Relaxed structures: Ba2MgP2

One point defect at a time was put into Ba2MgP2: Mg vacancy; Mg interstitial; Li interstitial. The perfect cell has 30 atoms. Its lattice was held, and the atoms relaxed.

Ba2MgP2 (Ibam), relaxed in PBEsol:
{"group": "Ibam", "cell": {"a": 7.006, "b": 12.935, "c": 6.403}, "sites": [["Ba", "8j", 0.1714, 0.3569, 0], ["Mg", "4a", 0, 0, 0.25], ["P", "8j", 0.2128, 0.1083, 0]]}

A neutral Mg vacancy in Ba2MgP2 (Ibam), 30-atom cell, relaxed in r2SCAN:
{"group": "C2", "cell": {"a": 9.596, "b": 13.113, "c": 14.777, "beta": 103.96}, "sites": [["Ba", "4c", 0.0204, 0.3941, 0.142], ["Ba", "4c", 0.0383, 0.6, 0.6398], ["Ba", "4c", 0.1018, 0.8899, 0.1592], ["Ba", "4c", 0.1438, 0.1022, 0.6958], ["Ba", "4c", 0.1923, 0.8884, 0.4654], ["Ba", "4c", 0.2394, 0.1254, 0.9796], ["Mg", "2b", 0, 0.2458, 0.5], ["Mg", "4c", 0.1591, 0.2476, 0.3348], ["Mg", "4c", 0.177, 0.7524, 0.8263], ["P", "4c", 0.043, 0.6403, 0.1634], ["P", "4c", 0.0669, 0.3508, 0.6543], ["P", "4c", 0.0994, 0.1434, 0.1794], ["P", "4c", 0.1178, 0.8546, 0.6739], ["P", "4c", 0.2227, 0.1391, 0.4875], ["P", "4c", 0.2314, 0.8739, 0.9723]]}

A neutral Mg vacancy in Ba2MgP2 (Ibam), 30-atom cell, relaxed in PBEsol:
{"group": "C2", "cell": {"a": 9.492, "b": 12.935, "c": 14.597, "beta": 103.74}, "sites": [["Ba", "4c", 0.0193, 0.3933, 0.1413], ["Ba", "4c", 0.0378, 0.6003, 0.6398], ["Ba", "4c", 0.1015, 0.8897, 0.1598], ["Ba", "4c", 0.1453, 0.1028, 0.6966], ["Ba", "4c", 0.1915, 0.8885, 0.4652], ["Ba", "4c", 0.2392, 0.1252, 0.9798], ["Mg", "2b", 0, 0.2462, 0.5], ["Mg", "4c", 0.1585, 0.2477, 0.3346], ["Mg", "4c", 0.1775, 0.7521, 0.8265], ["P", "4c", 0.044, 0.6396, 0.1627], ["P", "4c", 0.0709, 0.3514, 0.6563], ["P", "4c", 0.0961, 0.1426, 0.1777], ["P", "4c", 0.1159, 0.8556, 0.673], ["P", "4c", 0.2257, 0.1388, 0.489], ["P", "4c", 0.2308, 0.8743, 0.9731]]}

A neutral Mg interstitial in Ba2MgP2 (Ibam), 30-atom cell, relaxed in r2SCAN:
{"group": "C2", "cell": {"a": 9.596, "b": 13.113, "c": 14.777, "beta": 103.96}, "sites": [["Ba", "4c", 0.0264, 0.9484, 0.1343], ["Ba", "4c", 0.0389, 0.744, 0.6664], ["Ba", "4c", 0.1339, 0.2278, 0.6998], ["Ba", "4c", 0.1381, 0.4456, 0.1898], ["Ba", "4c", 0.1997, 0.2267, 0.9781], ["Ba", "4c", 0.2333, 0.4116, 0.4737], ["Mg", "2a", 0, 0.5853, 0], ["Mg", "2b", 0, 0.0887, 0.5], ["Mg", "2b", 0, 0.5787, 0.5], ["Mg", "4c", 0.1614, 0.5811, 0.8302], ["Mg", "4c", 0.1806, 0.0823, 0.3391], ["P", "4c", 0.0475, 0.9829, 0.6532], ["P", "4c", 0.0565, 0.6951, 0.1492], ["P", "4c", 0.0859, 0.4791, 0.6623], ["P", "4c", 0.1222, 0.1937, 0.187], ["P", "4c", 0.2167, 0.4736, 0.9798], ["P", "4c", 0.244, 0.6735, 0.4999]]}

A neutral Mg interstitial in Ba2MgP2 (Ibam), 30-atom cell, relaxed in PBEsol:
{"group": "C2", "cell": {"a": 9.492, "b": 12.935, "c": 14.597, "beta": 103.74}, "sites": [["Ba", "4c", 0.0258, 0.9488, 0.1339], ["Ba", "4c", 0.0386, 0.7438, 0.6663], ["Ba", "4c", 0.1348, 0.2279, 0.7008], ["Ba", "4c", 0.1396, 0.4462, 0.19], ["Ba", "4c", 0.1988, 0.2258, 0.978], ["Ba", "4c", 0.2331, 0.412, 0.4731], ["Mg", "2a", 0, 0.5849, 0], ["Mg", "2b", 0, 0.09, 0.5], ["Mg", "2b", 0, 0.5784, 0.5], ["Mg", "4c", 0.1614, 0.5802, 0.83], ["Mg", "4c", 0.1804, 0.0825, 0.339], ["P", "4c", 0.0497, 0.9826, 0.6544], ["P", "4c", 0.058, 0.6963, 0.1498], ["P", "4c", 0.0843, 0.4774, 0.6624], ["P", "4c", 0.1204, 0.1951, 0.1859], ["P", "4c", 0.2187, 0.472, 0.9811], ["P", "4c", 0.243, 0.6745, 0.4982]]}

A neutral Li interstitial in Ba2MgP2 (Ibam), 30-atom cell, relaxed in r2SCAN:
{"group": "C2", "cell": {"a": 9.596, "b": 13.113, "c": 14.777, "beta": 103.96}, "sites": [["Ba", "4c", 0.029, 0.9464, 0.1371], ["Ba", "4c", 0.0335, 0.738, 0.6585], ["Ba", "4c", 0.1345, 0.227, 0.699], ["Ba", "4c", 0.1371, 0.4436, 0.1903], ["Ba", "4c", 0.2005, 0.2267, 0.9785], ["Ba", "4c", 0.2213, 0.4212, 0.4725], ["Li", "2b", 0, 0.5801, 0.5], ["Mg", "2a", 0, 0.5846, 0], ["Mg", "2b", 0, 0.0873, 0.5], ["Mg", "4c", 0.1625, 0.5807, 0.83], ["Mg", "4c", 0.178, 0.0827, 0.3385], ["P", "4c", 0.049, 0.9803, 0.6532], ["P", "4c", 0.0559, 0.6938, 0.1501], ["P", "4c", 0.0924, 0.479, 0.6672], ["P", "4c", 0.1194, 0.1932, 0.1856], ["P", "4c", 0.219, 0.4744, 0.9817], ["P", "4c", 0.2453, 0.179, 0.4965]]}

A neutral Li interstitial in Ba2MgP2 (Ibam), 30-atom cell, relaxed in PBEsol:
{"group": "C2", "cell": {"a": 9.492, "b": 12.935, "c": 14.597, "beta": 103.74}, "sites": [["Ba", "4c", 0.0278, 0.9469, 0.1365], ["Ba", "4c", 0.0334, 0.7379, 0.6583], ["Ba", "4c", 0.1359, 0.2272, 0.7], ["Ba", "4c", 0.1383, 0.4442, 0.1906], ["Ba", "4c", 0.2, 0.2258, 0.9785], ["Ba", "4c", 0.2209, 0.421, 0.4721], ["Li", "2b", 0, 0.58, 0.5], ["Mg", "2a", 0, 0.5842, 0], ["Mg", "2b", 0, 0.0883, 0.5], ["Mg", "4c", 0.1626, 0.58, 0.8296], ["Mg", "4c", 0.1777, 0.0829, 0.3385], ["P", "4c", 0.0513, 0.98, 0.6544], ["P", "4c", 0.0571, 0.6949, 0.1507], ["P", "4c", 0.09, 0.4779, 0.666], ["P", "4c", 0.1172, 0.1944, 0.1846], ["P", "4c", 0.2209, 0.4729, 0.9826], ["P", "4c", 0.2483, 0.1792, 0.4983]]}
